Relaxed structures from a DFT study of P on Dy's site in Dy2O3 (Ia-3)

They can include metastable forms and reference structures, such as a clean host or a free molecule. Learned potentials proposed many of the starting structures, and made any amorphous part.

A periodic cell (Dy63O96P, charge +2), relaxed in r2SCAN:
160
Lattice="-10.5989 -10.5989 0 -10.5989 0 -10.5989 0 -10.5989 -10.5989" pbc="T T T"
O -12.333 -12.198 -19.923
O -14.902 -14.446 -19.819
O -17.313 -16.95 -19.708
Dy -13.612 -15.92 -18.556
Dy -12.929 -10.745 -18.525
Dy -15.901 -13.274 -18.195
Dy -10.483 -7.945 -18.17
O -17.297 -14.849 -17.363
O -14.546 -11.653 -17.372
O -9.188 -9.539 -17.35
O -14.886 -17.402 -17.266
O -16.919 -19.695 -17.239
O -11.647 -12.134 -17.188
O -12.042 -9.216 -17.098
O -19.705 -17.293 -16.952
O -14.415 -14.535 -16.931
Dy -10.623 -15.858 -15.95
Dy -13.278 -18.204 -15.92
Dy -15.913 -15.897 -15.88
Dy -18.552 -13.583 -15.858
Dy -13.268 -12.921 -15.855
Dy -15.894 -10.609 -15.892
Dy -10.59 -10.624 -15.901
Dy -7.923 -8.305 -15.855
Dy -10.59 -5.307 -15.882
O -9.103 -11.983 -14.858
O -14.382 -9.239 -14.87
O -14.383 -19.837 -14.831
O -17.4 -17.269 -14.821
O -12.111 -14.521 -14.836
O -11.689 -17.342 -14.564
O -16.966 -14.401 -14.498
O -14.894 -12.095 -14.495
O -9.544 -9.126 -14.513
O -11.633 -6.812 -14.545
O -14.539 -16.948 -14.403
O -9.235 -14.876 -14.41
O -19.849 -14.832 -14.362
O -11.976 -11.638 -14.38
O -6.652 -9.56 -14.376
Dy -15.892 -18.542 -13.581
Dy -10.594 -13.25 -13.592
Dy -12.957 -15.855 -13.256
Dy -3.011 -10.673 -13.292
Dy -18.219 -15.903 -13.209
Dy -13.6 -10.609 -13.235
Dy -8.281 -10.618 -13.24
Dy -12.906 -5.335 -13.247
Dy -10.583 -18.335 -13.043
Dy -5.296 -13.273 -12.91
Dy -15.965 -13.238 -12.863
Dy -10.595 -7.981 -12.905
O -11.752 -20.221 -12.115
O -9.207 -16.947 -12.107
O -14.563 -14.829 -12.097
O -6.639 -11.639 -12.073
O -11.976 -9.576 -12.078
O -9.215 -6.397 -12.097
O -11.669 -14.401 -11.97
O -9.54 -12.116 -11.964
O -17.452 -11.64 -12.028
O -14.864 -9.105 -11.974
O -4.134 -9.094 -11.971
O -6.319 -6.802 -11.954
O -11.603 -3.819 -11.963
O -12.081 -17.303 -11.686
O -6.797 -14.532 -11.653
O -3.787 -11.996 -11.67
O -12.111 -6.701 -11.667
O -17.427 -14.513 -11.59
O -14.465 -11.965 -11.63
O -9.094 -9.255 -11.631
O -20.769 -11.521 -11.527
Dy -10.606 -15.854 -10.6
Dy -13.269 -13.572 -10.593
Dy -7.931 -12.905 -10.595
Dy -15.916 -10.58 -10.586
Dy -10.597 -10.606 -10.596
Dy -5.255 -10.642 -10.583
Dy -13.253 -8.302 -10.595
Dy -2.678 -8.277 -10.623
Dy -7.93 -7.639 -10.594
Dy -10.598 -5.355 -10.586
Dy -15.894 -5.314 -10.613
Dy -5.32 -5.283 -10.582
Dy -13.25 -3.046 -10.571
Dy -7.932 -18.157 -10.54
Dy -18.569 -12.871 -10.419
O -0.558 -9.635 -9.751
O -9.098 -14.53 -9.551
O -17.45 -9.23 -9.572
O -6.725 -9.247 -9.559
O -14.435 -6.701 -9.554
O -3.756 -6.688 -9.59
O -9.121 -3.978 -9.59
O -12.098 -11.974 -9.539
O -9.603 -17.396 -9.238
O -14.834 -14.419 -9.213
O -16.894 -12.114 -9.223
O -6.314 -12.089 -9.215
O -11.654 -9.109 -9.215
O -9.525 -6.841 -9.221
O -11.959 -14.846 -9.114
O -9.211 -11.647 -9.097
O -14.554 -9.57 -9.093
O -3.793 -9.521 -9.123
O -6.644 -6.37 -9.085
O -11.989 -4.388 -9.135
O -9.09 -1.264 -8.836
Dy -10.591 -13.237 -8.287
Dy -15.912 -7.958 -8.28
Dy -5.264 -7.956 -8.293
Dy -10.647 -2.663 -8.294
Dy -7.592 -10.6 -7.952
Dy -8.292 -5.309 -7.962
Dy -2.963 -5.299 -7.953
Dy -8.296 -15.865 -7.93
Dy -18.21 -10.627 -7.899
Dy -12.904 -10.595 -7.948
Dy -10.602 -7.952 -7.604
Dy -5.276 -2.658 -7.592
O -14.502 -11.649 -6.781
O -9.213 -9.562 -6.774
O -11.991 -6.37 -6.801
O -1.325 -6.355 -6.817
O -6.658 -4.263 -6.811
O -11.609 -12.081 -6.654
O -6.323 -9.096 -6.672
O -4.218 -6.795 -6.692
O -9.554 -3.835 -6.682
O -9.555 -14.396 -6.646
O -6.823 -11.965 -6.32
O -12.081 -9.24 -6.311
O -9.114 -6.673 -6.339
O -3.766 -3.936 -6.34
O -6.754 -1.384 -6.313
Dy -13.241 -12.905 -5.323
Dy -15.891 -10.597 -5.299
Dy -10.595 -10.582 -5.303
Dy -7.926 -8.259 -5.336
Dy -2.623 -7.634 -5.339
Dy -5.281 -5.303 -5.316
Dy -7.955 -3 -5.328
O -6.766 -6.674 -4.265
O -1.463 -3.9 -4.226
O -9.09 -11.96 -4.064
O -9.522 -9.055 -3.898
O -6.337 -3.807 -3.944
O -4.228 -1.497 -3.921
O -11.965 -11.636 -3.806
O -6.679 -9.552 -3.782
O -3.898 -6.361 -3.836
Dy -10.694 -13.281 -2.98
Dy -5.264 -7.931 -3
Dy -8.259 -10.517 -2.693
Dy -7.585 -5.285 -2.678
O -3.945 -4.304 -1.524
O -6.367 -6.826 -1.377
O -9.369 -9.219 -0.915
P -10.617 -10.103 -0.522

A periodic cell (Dy63O96P), relaxed in r2SCAN:
160
Lattice="-10.5989 -10.5989 0 -10.5989 0 -10.5989 0 -10.5989 -10.5989" pbc="T T T"
O -12.32 -12.129 -19.915
O -14.881 -14.432 -19.812
O -17.287 -16.972 -19.696
Dy -12.9 -10.538 -18.586
Dy -13.595 -15.904 -18.539
Dy -15.877 -13.23 -18.197
Dy -10.64 -7.941 -18.195
O -17.259 -14.841 -17.383
O -14.519 -11.621 -17.372
O -9.229 -9.577 -17.415
O -16.965 -19.722 -17.298
O -14.855 -17.402 -17.258
O -11.581 -12.077 -17.233
O -19.693 -17.247 -16.907
O -14.385 -14.519 -16.935
O -12.069 -9.21 -16.85
Dy -13.254 -18.21 -15.871
Dy -15.885 -15.894 -15.893
Dy -10.613 -15.866 -15.914
Dy -18.536 -13.587 -15.889
Dy -13.224 -12.877 -15.912
Dy -10.596 -10.587 -15.879
Dy -5.322 -10.618 -15.896
Dy -7.959 -8.289 -15.898
Dy -10.593 -5.296 -15.879
O -14.448 -19.834 -14.892
O -17.396 -17.269 -14.865
O -12.094 -14.507 -14.848
O -9.086 -11.974 -14.823
O -14.397 -9.209 -14.827
O -11.63 -17.367 -14.53
O -16.936 -14.405 -14.526
O -14.837 -12.08 -14.525
O -9.541 -9.081 -14.512
O -11.643 -6.772 -14.498
O -14.522 -16.944 -14.389
O -9.238 -14.871 -14.39
O -19.832 -14.819 -14.368
O -11.962 -11.636 -14.38
O -6.689 -9.561 -14.417
Dy -15.91 -18.564 -13.595
Dy -10.595 -13.242 -13.577
Dy -18.204 -15.911 -13.261
Dy -12.901 -15.879 -13.24
Dy -13.576 -10.59 -13.245
Dy -8.291 -10.597 -13.231
Dy -3.029 -10.586 -13.248
Dy -12.914 -5.29 -13.227
Dy -10.671 -18.529 -12.94
Dy -15.856 -13.256 -12.932
Dy -5.32 -13.262 -12.907
Dy -10.595 -7.941 -12.896
O -12.169 -19.895 -12.374
O -14.513 -14.842 -12.095
O -17.253 -11.665 -12.113
O -6.697 -11.672 -12.093
O -11.97 -9.539 -12.079
O -9.227 -6.332 -12.091
O -9.206 -17.034 -12.048
O -11.625 -14.391 -11.955
O -14.852 -9.104 -11.953
O -4.364 -9.146 -11.983
O -6.357 -6.791 -11.98
O -9.566 -12.086 -11.95
O -20.154 -11.968 -11.883
O -11.636 -3.769 -11.945
O -17.374 -14.533 -11.668
O -3.834 -11.993 -11.653
O -12.094 -17.206 -11.626
O -6.822 -14.549 -11.635
O -14.39 -11.97 -11.64
O -9.109 -9.218 -11.63
O -12.094 -6.653 -11.622
P -20.688 -10.78 -10.802
Dy -15.878 -15.924 -10.608
Dy -10.598 -15.913 -10.577
Dy -5.311 -15.905 -10.596
Dy -13.235 -13.593 -10.586
Dy -18.441 -12.958 -10.621
Dy -7.959 -12.913 -10.584
Dy -15.866 -10.601 -10.597
Dy -10.596 -10.594 -10.585
Dy -5.314 -10.609 -10.593
Dy -13.238 -8.287 -10.586
Dy -2.628 -8.311 -10.637
Dy -7.95 -7.599 -10.592
Dy -10.598 -5.287 -10.595
Dy -13.286 -2.972 -10.57
Dy -7.949 -18.214 -10.53
O -17.361 -9.232 -9.557
O -3.826 -6.672 -9.573
O -9.113 -3.835 -9.551
O -9.105 -14.523 -9.526
O -12.098 -11.968 -9.534
O -6.83 -9.225 -9.54
O -14.41 -6.68 -9.545
O -9.26 -0.768 -9.483
O -9.531 -17.384 -9.192
O -14.863 -14.401 -9.23
O -16.982 -12.111 -9.226
O -6.37 -12.108 -9.202
O -11.642 -9.094 -9.206
O -9.556 -6.766 -9.219
O -11.971 -14.857 -9.092
O -9.237 -11.639 -9.083
O -14.518 -9.564 -9.096
O -3.989 -9.576 -9.113
O -1.258 -8.875 -9.083
O -6.682 -6.32 -9.111
O -11.95 -4.3 -9.074
Dy -10.6 -13.249 -8.275
Dy -15.879 -7.951 -8.285
Dy -5.301 -7.953 -8.308
Dy -10.697 -2.615 -8.334
Dy -18.199 -10.548 -7.951
Dy -2.995 -5.326 -7.956
Dy -8.29 -15.89 -7.923
Dy -12.898 -10.597 -7.931
Dy -7.613 -10.597 -7.934
Dy -8.306 -5.269 -7.95
Dy -10.597 -7.937 -7.595
Dy -5.301 -2.665 -7.602
O -14.534 -11.65 -6.804
O -9.232 -9.546 -6.762
O -11.98 -6.356 -6.782
O -1.376 -6.305 -6.756
O -6.679 -4.255 -6.788
O -6.35 -9.09 -6.665
O -4.257 -6.805 -6.67
O -9.572 -3.775 -6.688
O -9.548 -14.388 -6.648
O -11.633 -12.081 -6.649
O -6.831 -1.373 -6.38
O -6.791 -11.959 -6.313
O -12.084 -9.224 -6.317
O -9.097 -6.651 -6.342
O -3.807 -3.935 -6.348
Dy -13.263 -12.908 -5.301
Dy -10.615 -10.584 -5.271
Dy -5.264 -10.577 -5.317
Dy -7.938 -8.268 -5.304
Dy -2.639 -7.593 -5.283
Dy -5.304 -5.302 -5.296
Dy -7.965 -2.992 -5.292
O -9.094 -11.969 -4.198
O -6.787 -6.675 -4.237
O -1.489 -3.904 -4.223
O -4.293 -1.53 -3.958
O -9.499 -9.104 -3.868
O -6.369 -3.824 -3.923
O -11.986 -11.655 -3.804
O -6.648 -9.54 -3.803
O -3.926 -6.327 -3.789
Dy -10.653 -13.246 -2.986
Dy -5.282 -7.934 -2.978
Dy -8.215 -10.602 -2.727
Dy -7.626 -5.324 -2.636
O -3.957 -4.28 -1.496
O -6.365 -6.83 -1.347
O -9.151 -9.541 -0.823

A periodic cell (Dy63O96P, charge +1, atomic moments summing to 0.7 μB), relaxed in r2SCAN:
160
Lattice="-10.5989 -10.5989 0 -10.5989 0 -10.5989 0 -10.5989 -10.5989" pbc="T T T"
P -20.911 -20.904 -20.908
O -12.234 -12.079 -19.983
O -14.853 -14.407 -19.818
O -17.283 -16.937 -19.701
Dy -13.586 -15.894 -18.535
Dy -12.927 -10.671 -18.513
Dy -15.881 -13.245 -18.197
Dy -10.524 -7.913 -18.154
O -17.256 -14.848 -17.387
O -14.513 -11.64 -17.37
O -9.2 -9.558 -17.373
O -16.939 -19.701 -17.282
O -14.85 -17.387 -17.255
O -11.609 -12.094 -17.22
O -12.06 -9.201 -17.026
O -19.702 -17.282 -16.937
O -14.386 -14.518 -16.93
Dy -13.246 -18.197 -15.88
Dy -15.883 -15.882 -15.882
Dy -10.593 -15.872 -15.894
Dy -18.536 -13.584 -15.895
Dy -13.232 -12.905 -15.867
Dy -15.896 -10.592 -15.872
Dy -10.591 -10.587 -15.87
Dy -7.929 -8.285 -15.863
O -14.377 -9.224 -14.851
O -14.407 -19.818 -14.849
O -17.388 -17.255 -14.848
O -12.086 -14.509 -14.828
O -9.095 -11.952 -14.836
O -11.641 -17.372 -14.511
O -16.93 -14.385 -14.518
O -14.829 -12.084 -14.509
O -9.539 -9.084 -14.511
O -11.634 -6.798 -14.525
O -14.519 -16.929 -14.386
O -19.819 -14.851 -14.408
O -9.225 -14.851 -14.375
O -11.956 -11.623 -14.381
O -6.664 -9.542 -14.397
Dy -15.895 -18.535 -13.584
Dy -10.583 -13.229 -13.57
Dy -18.198 -15.879 -13.245
Dy -12.906 -15.867 -13.231
Dy -13.571 -10.581 -13.229
Dy -8.278 -10.585 -13.225
Dy -2.972 -10.597 -13.246
Dy -12.907 -5.297 -13.244
Dy -10.672 -18.515 -12.924
Dy -15.868 -13.231 -12.905
Dy -5.299 -13.243 -12.905
Dy -10.583 -7.931 -12.89
O -12.074 -19.991 -12.22
O -9.203 -17.027 -12.059
O -14.51 -14.828 -12.085
O -19.984 -12.231 -12.081
O -17.222 -11.607 -12.095
O -6.656 -11.626 -12.073
O -11.952 -9.535 -12.077
O -9.207 -6.323 -12.079
O -11.624 -14.383 -11.954
O -9.537 -12.077 -11.951
O -14.837 -9.093 -11.952
O -6.336 -6.775 -11.964
O -11.649 -3.801 -11.966
O -4.28 -9.079 -11.95
O -12.096 -17.223 -11.608
O -17.372 -14.511 -11.639
O -6.801 -14.525 -11.633
O -14.383 -11.954 -11.622
O -3.803 -11.966 -11.647
O -9.083 -9.207 -11.625
O -12.074 -6.654 -11.627
Dy -18.516 -12.925 -10.671
Dy -2.655 -8.314 -10.683
Dy -15.873 -15.894 -10.592
Dy -10.589 -15.871 -10.589
Dy -13.23 -13.57 -10.581
Dy -7.933 -12.889 -10.581
Dy -15.872 -10.589 -10.587
Dy -10.581 -10.579 -10.58
Dy -5.279 -10.604 -10.582
Dy -13.227 -8.276 -10.586
Dy -7.926 -7.59 -10.581
Dy -10.584 -5.277 -10.605
Dy -13.25 -2.972 -10.597
Dy -7.914 -18.154 -10.523
O -17.375 -9.198 -9.558
O -3.775 -6.664 -9.564
O -9.087 -14.511 -9.539
O -12.079 -11.951 -9.536
O -6.755 -9.212 -9.53
O -14.399 -6.663 -9.543
O -9.117 -3.812 -9.513
O -0.613 -9.356 -9.417
O -9.422 -0.61 -9.36
O -9.559 -17.374 -9.198
O -14.852 -14.375 -9.224
O -17.029 -12.058 -9.202
O -6.325 -12.078 -9.206
O -11.626 -9.082 -9.208
O -9.531 -6.753 -9.213
O -11.954 -14.836 -9.094
O -9.208 -11.625 -9.082
O -14.513 -9.538 -9.085
O -3.815 -9.513 -9.114
O -6.65 -6.32 -9.085
O -11.951 -4.282 -9.08
Dy -10.587 -13.225 -8.277
Dy -15.865 -7.928 -8.285
Dy -5.267 -7.932 -8.287
Dy -10.687 -2.653 -8.314
Dy -8.286 -15.863 -7.928
Dy -12.891 -10.581 -7.932
Dy -7.592 -10.58 -7.924
Dy -18.156 -10.523 -7.913
Dy -8.289 -5.265 -7.933
Dy -2.982 -5.281 -7.948
Dy -10.582 -7.924 -7.591
Dy -5.309 -2.637 -7.604
O -14.526 -11.632 -6.799
O -9.214 -9.529 -6.754
O -11.966 -6.334 -6.775
O -1.351 -6.339 -6.808
O -6.674 -4.232 -6.778
O -9.544 -14.398 -6.664
O -11.629 -12.073 -6.655
O -4.234 -6.778 -6.672
O -9.567 -3.774 -6.664
O -6.322 -9.085 -6.649
O -6.776 -11.964 -6.336
O -12.08 -9.205 -6.325
O -9.086 -6.648 -6.321
O -3.81 -3.913 -6.349
O -6.809 -1.349 -6.339
Dy -13.246 -12.904 -5.298
Dy -10.606 -10.582 -5.279
Dy -7.934 -8.287 -5.265
Dy -2.639 -7.604 -5.307
Dy -5.292 -5.289 -5.29
Dy -0.007 -5.279 -5.283
Dy -7.95 -2.98 -5.281
Dy -5.283 -0.005 -5.279
O -9.081 -11.949 -4.284
O -1.508 -3.938 -4.261
O -6.78 -6.672 -4.233
O -6.351 -3.808 -3.914
O -4.261 -1.506 -3.937
O -11.967 -11.646 -3.802
O -6.666 -9.565 -3.775
O -9.514 -9.116 -3.813
O -3.915 -6.349 -3.808
Dy -10.598 -13.248 -2.973
Dy -5.283 -7.948 -2.981
Dy -8.315 -10.686 -2.655
Dy -7.605 -5.307 -2.638
O -3.94 -4.26 -1.507
O -6.341 -6.807 -1.35
O -9.36 -9.416 -0.611
Dy -5.281 -5.282 -0.006

A periodic cell (Dy31O48P), relaxed in r2SCAN:
80
Lattice="0 0 -10.5989 0 10.5989 0 10.5989 0 0" pbc="T T T"
Dy 7.941 7.615 -10.587
Dy 5.344 10.591 -10.577
Dy 2.656 3.005 -10.534
P 0.18 0.181 -10.418
O 6.818 3.917 -9.57
O 3.854 1.394 -9.543
O 1.493 6.781 -9.512
O 9.948 1.269 -9.407
O 8.851 9.049 -9.278
O 1.191 9.945 -9.33
O 1.055 3.856 -9.205
O 6.317 6.773 -9.232
O 4.218 9.142 -9.189
O 6.78 1.088 -9.105
O 3.917 4.252 -9.103
O 9.261 6.305 -9.088
Dy 5.344 2.662 -8.3
Dy 10.519 7.991 -8.319
Dy 7.616 5.3 -7.958
Dy 3.006 0.065 -7.943
Dy 2.298 5.346 -7.938
Dy 8.279 10.555 -7.907
Dy 0.066 2.655 -7.595
Dy 5.306 7.953 -7.608
O 9.236 4.233 -6.815
O 3.929 6.355 -6.789
O 6.669 9.566 -6.776
O 1.395 1.054 -6.744
O 4.252 1.496 -6.68
O 6.353 3.809 -6.67
O 1.028 6.819 -6.683
O 9.607 9.119 -6.601
O 9.141 1.41 -6.385
O 6.797 6.675 -6.351
O 3.786 9.236 -6.365
O 1.495 3.918 -6.348
Dy 10.589 0.024 -5.254
Dy 2.661 2.3 -5.254
Dy 7.954 2.991 -5.294
Dy 5.308 5.309 -5.29
Dy 10.583 5.321 -5.321
Dy 2.64 7.617 -5.299
Dy 7.957 8.286 -5.289
Dy 5.279 10.583 -5.277
O 6.774 1.367 -4.282
O 9.082 6.654 -4.266
O 1.51 9.262 -4.294
O 3.809 3.93 -4.245
O 9.566 3.823 -3.93
O 4.246 6.799 -3.924
O 6.334 9.081 -3.945
O 3.916 1.028 -3.78
O 1.087 1.494 -3.819
O 6.675 4.247 -3.801
O 1.366 6.317 -3.825
O 9.224 9.551 -3.789
Dy 5.3 2.641 -2.983
Dy 0.011 7.942 -2.984
Dy 7.614 0.012 -2.657
Dy 2.991 5.306 -2.645
Dy 8.286 5.311 -2.642
Dy 2.28 10.52 -2.608
Dy 10.556 2.693 -2.32
Dy 5.31 7.957 -2.313
O 9.048 1.322 -1.748
O 1.321 8.851 -1.551
O 1.41 4.216 -1.458
O 6.654 6.333 -1.517
O 3.998 9.608 -1.481
O 4.233 3.785 -1.363
O 9.549 6.81 -1.375
O 6.306 1.512 -1.338
O 9.118 3.998 -0.992
O 3.823 6.67 -1.032
O 6.808 9.225 -1.048
O 1.269 1.191 -0.652
Dy 7.99 2.28 -0.079
Dy 0.023 5.345 -0.01
Dy 5.32 5.278 -0.016
Dy 2.693 8.281 -0.043

A periodic cell (Dy31O48P, charge +2), relaxed in HSE06:
80
Lattice="0 0 -10.5989 0 10.5989 0 10.5989 0 0" pbc="T T T"
Dy 5.243 5.303 -10.593
Dy 10.558 5.285 -10.591
Dy 7.892 7.573 -10.57
Dy 5.293 10.581 -10.569
Dy 2.646 3.004 -10.534
Dy 2.605 8.343 -10.425
O 10.012 0.941 -9.726
O 3.779 1.351 -9.572
O 6.782 3.884 -9.59
O 1.449 6.626 -9.595
O 8.825 9.008 -9.32
O 0.986 3.76 -9.233
O 6.279 6.74 -9.207
O 4.298 9.093 -9.214
O 6.741 1.064 -9.106
O 3.874 4.222 -9.09
O 9.188 6.224 -9.142
O 1.489 9.347 -8.833
Dy 5.283 2.637 -8.281
Dy 10.525 7.954 -8.299
Dy 7.58 5.282 -7.958
Dy 2.265 5.328 -7.945
Dy 8.243 10.465 -7.928
Dy 2.971 10.577 -7.9
Dy 0.076 2.644 -7.573
Dy 5.286 7.922 -7.581
O 9.221 4.211 -6.829
O 3.881 6.343 -6.784
O 6.644 9.548 -6.76
O 1.388 1.051 -6.729
O 6.313 3.795 -6.684
O 1.007 6.78 -6.66
O 4.267 1.516 -6.634
O 9.555 9.075 -6.577
O 9.132 1.364 -6.458
O 1.448 3.906 -6.349
O 6.79 6.657 -6.326
O 3.786 9.224 -6.285
Dy 7.915 2.962 -5.357
Dy 2.664 2.332 -5.288
Dy 5.268 5.3 -5.298
Dy 10.547 5.334 -5.333
Dy 2.604 7.612 -5.285
Dy 7.905 8.28 -5.279
Dy 5.279 10.596 -5.286
Dy 10.577 10.591 -5.302
O 6.806 1.348 -4.239
O 3.792 3.931 -4.228
O 9.085 6.705 -4.206
O 1.482 9.229 -4.06
O 9.489 3.832 -3.979
O 1.048 1.525 -3.884
O 4.205 6.799 -3.918
O 6.303 9.101 -3.887
O 6.654 4.236 -3.834
O 1.302 6.348 -3.766
O 9.199 9.57 -3.779
O 3.903 1.044 -3.745
Dy 5.309 2.674 -2.981
Dy 10.48 7.926 -2.966
Dy 2.306 0.071 -2.673
Dy 8.208 5.307 -2.653
Dy 7.553 10.521 -2.67
Dy 2.96 5.309 -2.636
Dy 10.571 2.817 -2.437
Dy 5.199 7.942 -2.269
O 9.418 0.941 -1.483
O 1.364 4.187 -1.514
O 6.578 6.319 -1.529
O 6.432 1.51 -1.365
O 4.219 3.764 -1.354
O 9.534 6.783 -1.363
O 3.751 9.573 -1.413
O 9.057 3.865 -1.1
O 6.717 9.212 -1.054
O 3.721 6.686 -1
O 1.199 1.341 -0.888
O 0.4 9.647 -0.896
P 10.551 0.465 -0.493
Dy 7.896 2.306 -0.005

A periodic cell (Dy31O48P, charge +1, net moment 1 μB), relaxed in HSE06:
80
Lattice="0 0 -10.5989 0 10.5989 0 10.5989 0 0" pbc="T T T"
Dy 5.318 10.574 -10.593
Dy 2.676 3.023 -10.532
P 0.269 0.281 -10.326
O 3.832 1.383 -9.563
O 6.809 3.914 -9.582
O 1.476 6.771 -9.528
O 9.981 1.235 -9.434
O 8.963 9.129 -9.415
O 1.157 9.986 -9.37
O 1.033 3.835 -9.216
O 6.32 6.791 -9.248
O 4.158 9.127 -9.21
O 6.767 1.071 -9.117
O 3.908 4.254 -9.11
O 9.243 6.315 -9.098
Dy 5.338 2.658 -8.309
Dy 10.509 7.956 -8.336
Dy 7.601 5.297 -7.966
Dy 3.02 0.067 -7.921
Dy 2.286 5.342 -7.942
Dy 8.262 10.517 -7.928
Dy 0.064 2.678 -7.575
Dy 5.277 7.938 -7.625
O 1.381 1.036 -6.764
O 9.229 4.236 -6.821
O 3.912 6.343 -6.801
O 6.656 9.543 -6.807
O 4.252 1.488 -6.688
O 6.34 3.799 -6.684
O 1.012 6.811 -6.686
O 9.582 9.096 -6.636
O 9.124 1.389 -6.439
O 6.78 6.666 -6.365
O 3.775 9.231 -6.363
O 1.487 3.91 -6.345
Dy 10.573 0.005 -5.279
Dy 2.655 2.289 -5.257
Dy 7.936 2.974 -5.32
Dy 5.294 5.297 -5.302
Dy 10.57 5.316 -5.311
Dy 2.63 7.602 -5.304
Dy 7.941 8.266 -5.298
Dy 5.286 10.572 -5.28
O 6.792 1.35 -4.275
O 3.796 3.914 -4.256
O 9.069 6.646 -4.264
O 1.5 9.245 -4.286
O 9.541 3.787 -3.94
O 4.231 6.783 -3.934
O 6.333 9.072 -3.949
O 3.912 1.016 -3.788
O 1.069 1.479 -3.828
O 6.662 4.233 -3.816
O 1.349 6.322 -3.808
O 9.218 9.544 -3.811
Dy 5.295 2.632 -2.995
Dy 10.586 7.945 -2.98
Dy 2.972 5.279 -2.661
Dy 8.264 5.298 -2.655
Dy 2.262 10.511 -2.646
Dy 7.62 10.587 -2.65
Dy 10.515 2.666 -2.33
Dy 5.298 7.944 -2.332
O 9.139 1.168 -1.613
O 1.386 4.158 -1.474
O 6.645 6.334 -1.528
O 1.183 8.965 -1.474
O 3.96 9.586 -1.503
O 6.318 1.503 -1.353
O 4.234 3.776 -1.368
O 9.542 6.787 -1.381
O 3.788 6.658 -1.055
O 6.785 9.219 -1.054
O 9.093 3.959 -1.016
O 1.229 1.167 -0.614
Dy 7.953 2.263 -0.082
Dy 2.666 8.266 -0.082
Dy 0.003 5.32 -0.025
Dy 5.315 5.288 -0.026
Dy 7.943 7.62 -0.012

A periodic cell (Dy31O48P), relaxed in HSE06:
80
Lattice="0 0 -10.5989 0 10.5989 0 10.5989 0 0" pbc="T T T"
Dy 0.02 5.285 -10.589
Dy 7.945 7.611 -10.572
Dy 2.66 2.968 -10.536
O 3.821 1.35 -9.558
O 6.788 3.904 -9.58
O 1.502 6.752 -9.541
O 1.326 9.829 -9.474
O 8.902 9.069 -9.326
O 1.082 3.831 -9.199
O 6.325 6.757 -9.232
O 4.198 9.061 -9.217
O 6.641 0.997 -9.118
O 9.376 1.714 -9.084
O 3.917 4.232 -9.116
O 9.269 6.289 -9.073
Dy 5.335 2.628 -8.312
Dy 10.531 7.98 -8.336
Dy 2.993 0.039 -7.955
Dy 8.331 0.05 -7.981
Dy 7.619 5.256 -7.962
Dy 2.317 5.331 -7.939
Dy 10.584 2.656 -7.597
Dy 5.333 7.944 -7.61
O 1.381 1.018 -6.793
O 9.233 4.27 -6.757
O 3.951 6.347 -6.792
O 6.689 9.562 -6.801
O 4.24 1.477 -6.707
O 6.356 3.772 -6.67
O 1.049 6.833 -6.679
O 9.647 9.125 -6.63
O 6.828 6.658 -6.354
O 3.784 9.229 -6.365
O 1.532 3.965 -6.32
O 9.155 1.381 -6.239
Dy 0.005 0.015 -5.26
Dy 2.667 2.322 -5.316
Dy 7.97 2.989 -5.271
Dy 0.01 5.326 -5.308
Dy 5.325 5.289 -5.304
Dy 2.662 7.606 -5.295
Dy 7.978 8.305 -5.331
Dy 5.326 10.589 -5.33
O 6.774 1.367 -4.279
O 3.826 3.914 -4.262
O 9.127 6.702 -4.229
O 1.54 9.217 -4.17
O 6.336 9.067 -3.975
O 1.126 1.508 -3.868
O 9.587 3.838 -3.917
O 4.251 6.761 -3.935
O 3.95 1.04 -3.826
O 6.691 4.258 -3.785
O 1.369 6.353 -3.769
O 9.236 9.537 -3.795
Dy 5.32 2.637 -2.99
Dy 10.568 7.95 -2.974
Dy 2.393 0 -2.704
Dy 7.601 0.003 -2.658
Dy 2.985 5.25 -2.658
Dy 8.306 5.314 -2.634
Dy 10.552 2.659 -2.341
Dy 5.335 7.918 -2.347
O 9.059 1.288 -1.765
O 1.405 4.163 -1.458
O 6.669 6.317 -1.511
O 3.932 9.497 -1.527
O 6.259 1.443 -1.376
O 4.234 3.759 -1.363
O 9.597 6.827 -1.341
O 1.024 9.24 -1.265
O 3.806 6.632 -1.07
O 6.796 9.192 -1.063
O 9.118 3.992 -1.019
O 1.437 1.059 -0.812
P 0.49 10.427 -0.188
Dy 8 2.275 -0.035
Dy 5.323 5.257 -0.018
Dy 2.746 8.231 -0.026
Dy 5.332 10.569 -0.005
